Relaxed structures: ZnVO3

Films of ZnVO3 with (001) faces were cut to different thicknesses. Each has the bulk's composition, and bare surfaces. Indices refer to the conventional cell of the ordered crystal (Pnma). The in-plane lattice was held at the bulk's, and all atoms relaxed.

ZnVO3 (Pnma), spin-polarized, relaxed in r2SCAN:
{"group": "Pnma", "cell": {"a": 5.085, "b": 7.437, "c": 5.056}, "sites": [["O", "4c", 0.065, 0.25, 0.8859], ["O", "8d", 0.189, 0.0603, 0.3269], ["V", "4a", 0, 0, 0], ["Zn", "4c", 0.0358, 0.75, 0.4962]]}

ZnVO3 (Pnma), spin-polarized, relaxed in PBEsol:
{"group": "Pnma", "cell": {"a": 5.101, "b": 7.348, "c": 5.032}, "sites": [["O", "4c", 0.0537, 0.25, 0.8834], ["O", "8d", 0.187, 0.0604, 0.3198], ["V", "4a", 0, 0, 0], ["Zn", "4c", 0.0408, 0.75, 0.5019]]}

The (001) surface of ZnVO3 (Pnma), 5.0 Å film, spin-polarized, relaxed in r2SCAN:
20
Lattice="5.0846 0 0 0 7.4392 0 0 0 17.3274" pbc="T T F"
O 3.788 4.265 6.439
O 3.788 6.894 6.439
Zn 0.126 5.579 7.278
O 3.133 1.86 7.547
Zn 5.065 1.86 7.521
V 2.797 3.796 7.662
V 2.797 7.362 7.662
O 0.894 0.198 7.779
O 0.894 3.521 7.779
O 2.142 5.579 8.089
O 4.684 5.579 9.239
O 3.436 0.198 9.548
O 3.436 3.521 9.548
V 0.255 3.796 9.665
V 0.255 7.362 9.665
O 0.591 1.86 9.78
Zn 2.522 1.86 9.807
Zn 2.668 5.579 10.049
O 1.246 4.265 10.888
O 1.246 6.894 10.888

The (001) surface of ZnVO3 (Pnma), 5.0 Å film, spin-polarized, relaxed in PBEsol:
20
Lattice="5.1011 0 0 0 7.3478 0 0 0 17.3274" pbc="T T F"
O 4.057 4.177 6.58
O 4.057 6.845 6.58
O 2.962 1.837 7.011
Zn 4.862 1.837 7.44
Zn 0.134 5.511 7.414
V 2.757 0.002 7.533
V 2.757 3.671 7.533
O 2.089 5.511 7.834
O 0.915 0.411 8.116
O 0.915 3.263 8.116
O 3.466 0.411 9.212
O 3.466 3.263 9.212
O 4.639 5.511 9.493
V 0.207 0.002 9.794
V 0.207 3.671 9.794
Zn 2.312 1.837 9.888
Zn 2.685 5.511 9.914
O 0.411 1.837 10.316
O 1.506 4.177 10.748
O 1.506 6.845 10.748

The (001) surface of ZnVO3 (Pnma), 7.5 Å film, spin-polarized, relaxed in r2SCAN:
30
Lattice="5.0846 0 0 0 7.4392 0 0 0 19.8433" pbc="T T F"
O 3.85 4.264 6.55
O 3.85 6.895 6.55
O 2.854 1.86 6.923
Zn 0.02 5.579 7.439
V 2.612 0.065 7.49
Zn 4.784 1.86 7.503
V 2.612 3.655 7.49
O 1.986 5.579 7.853
O 0.8 0.375 8.083
O 0.8 3.345 8.083
O 3.415 0.459 9.08
O 3.415 3.26 9.08
O 4.624 5.579 9.44
Zn 2.648 5.579 9.737
V 0 0 9.922
V 0 3.72 9.922
Zn 2.437 1.86 10.106
O 0.46 1.86 10.404
O 1.67 4.179 10.763
O 1.67 6.98 10.763
O 4.285 4.094 11.76
O 4.285 7.065 11.76
O 3.099 1.86 11.99
Zn 0.3 5.579 12.34
Zn 5.064 1.86 12.405
V 2.473 3.784 12.353
V 2.473 7.375 12.353
O 2.231 5.579 12.921
O 1.235 0.544 13.293
O 1.235 3.176 13.293

The (001) surface of ZnVO3 (Pnma), 7.5 Å film, spin-polarized, relaxed in PBEsol:
30
Lattice="5.1011 0 0 0 7.3478 0 0 0 19.8433" pbc="T T F"
O 3.867 4.209 6.557
O 3.867 6.813 6.557
O 2.826 1.837 6.922
Zn 0.024 5.511 7.444
V 2.621 0.068 7.498
Zn 4.79 1.837 7.518
V 2.621 3.606 7.498
O 1.996 5.511 7.833
O 0.801 0.362 8.089
O 0.801 3.312 8.089
O 3.431 0.452 9.08
O 3.431 3.222 9.08
O 4.632 5.511 9.441
Zn 2.662 5.511 9.724
V 0 0 9.922
V 0 3.674 9.922
Zn 2.44 1.837 10.119
O 0.47 1.837 10.403
O 1.67 4.126 10.763
O 1.67 6.896 10.763
O 4.3 4.036 11.754
O 4.3 6.986 11.754
O 3.105 1.837 12.01
V 2.48 3.742 12.345
Zn 0.311 5.511 12.325
V 2.48 7.28 12.345
Zn 5.077 1.837 12.4
O 2.275 5.511 12.921
O 1.234 0.535 13.287
O 1.234 3.139 13.287

The (001) surface of ZnVO3 (Pnma), 10.1 Å film, spin-polarized, relaxed in r2SCAN:
40
Lattice="5.0846 0 0 0 7.4392 0 0 0 22.3591" pbc="T T F"
O 3.913 4.257 6.523
O 3.913 6.902 6.523
O 2.928 1.86 6.946
Zn 0.107 5.579 7.387
V 2.693 0.057 7.492
Zn 4.86 1.86 7.521
V 2.693 3.663 7.492
O 2.09 5.579 7.874
O 0.878 0.365 8.058
O 0.878 3.354 8.058
O 3.493 0.452 9.081
O 3.493 3.268 9.081
O 4.689 5.579 9.339
Zn 2.714 5.579 9.81
V 0.102 3.776 9.909
V 0.102 7.383 9.909
Zn 2.441 1.86 10.065
O 0.441 1.86 10.384
O 1.666 4.164 10.774
O 1.666 6.995 10.774
O 4.209 4.164 11.586
O 4.209 6.995 11.586
O 2.983 1.86 11.975
Zn 4.984 1.86 12.294
V 2.645 3.776 12.451
Zn 0.171 5.579 12.549
V 2.645 7.383 12.451
O 2.147 5.579 13.02
O 0.95 0.452 13.278
O 0.95 3.268 13.278
O 3.42 0.365 14.301
O 3.42 3.354 14.301
O 4.632 5.579 14.485
Zn 2.318 1.86 14.838
V 0.15 0.057 14.867
V 0.15 3.663 14.867
Zn 2.65 5.579 14.972
O 0.386 1.86 15.413
O 1.371 4.257 15.837
O 1.371 6.902 15.837

The (001) surface of ZnVO3 (Pnma), 10.1 Å film, spin-polarized, relaxed in PBEsol:
40
Lattice="5.1011 0 0 0 7.3478 0 0 0 22.3591" pbc="T T F"
O 3.927 4.202 6.53
O 3.927 6.82 6.53
O 2.879 1.837 6.939
Zn 0.109 5.511 7.388
V 2.701 0.064 7.501
V 2.701 3.61 7.501
Zn 4.854 1.837 7.571
O 2.095 5.511 7.851
O 0.873 0.35 8.08
O 0.873 3.324 8.08
O 3.506 0.451 9.067
O 3.506 3.223 9.067
O 4.704 5.511 9.337
Zn 2.723 5.511 9.799
V 0.108 3.738 9.923
V 0.108 7.284 9.923
Zn 2.445 1.837 10.078
O 0.448 1.837 10.375
O 1.711 4.102 10.788
O 1.711 6.919 10.788
O 4.262 4.102 11.571
O 4.262 6.919 11.571
O 2.998 1.837 11.984
Zn 4.995 1.837 12.281
V 2.659 3.738 12.436
V 2.659 7.284 12.436
Zn 0.173 5.511 12.56
O 2.153 5.511 13.022
O 0.956 0.451 13.292
O 0.956 3.223 13.292
O 3.424 0.35 14.279
O 3.424 3.324 14.279
O 4.646 5.511 14.508
Zn 2.303 1.837 14.788
V 0.15 0.064 14.858
V 0.15 3.61 14.858
Zn 2.66 5.511 14.971
O 0.329 1.837 15.42
O 1.377 4.202 15.829
O 1.377 6.82 15.829
